Monoclinic Sc3Ag2Si4 from first principles

Sc3Ag2Si4 was built from Sc3Cu2Si4 (C2/m) by replacing Cu by Ag.

r2SCAN: meta-GGA DFT (VASP), gave the structure
PBEsol: plane-wave DFT (GPAW), relaxed for itself
SevenNet-l3i5: machine-learned potential, relaxed for itself

Computing times, on virtual CPUs of a shared Intel Xeon server
Method | k-points | One run
r2SCAN (VASP) | 9×9×5 | not given
PBEsol (GPAW) | 9×9×5 | 3.8 min on 8 CPUs
SevenNet-l3i5 | n/a | 1 s on 1 CPU
One run is the wall time to compute the 9-atom cell from scratch, at fixed geometry with those k-points, plus any analysis of its bands, orbitals and charges, which differs between methods.

The density of states is a broadened average over interpolated bands, and can be 20% or more from the value at the Fermi level itself.

The crystal is monoclinic (C2/m). Its primitive cell in extended XYZ format, in Å:
9
Lattice="5.2545 -2.0225 -0.0281 5.2545 2.0225 -0.0281 -2.6581 0 7.4718" pbc="T T T"
Si -0.391 0 3.02
Si 8.242 0 4.396
Si 0.467 0 7.041
Si 7.384 0 0.375
Sc 0 0 0
Sc 3.117 0 2.257
Sc 4.734 0 5.159
Ag 1.639 0 4.869
Ag 6.212 0 2.547

Property | Method and value
Formation energy (eV/atom) | r2SCAN gives −0.513, PBEsol gives −0.577, SevenNet-l3i5 gives −0.490
Volume per atom (Å³) | r2SCAN gives 17.61, PBEsol gives 17.09, SevenNet-l3i5 gives 17.75
Bulk modulus (GPa) | SevenNet-l3i5 gives 92
Density of states at E_F (states/eV per atom) | r2SCAN gives 0.35, PBEsol gives 0.35

It has no band gap in r2SCAN, and the states at the Fermi level are mainly Sc d.

At 0 K, SevenNet-l3i5 finds no imaginary vibration in a supercell of 72 atoms.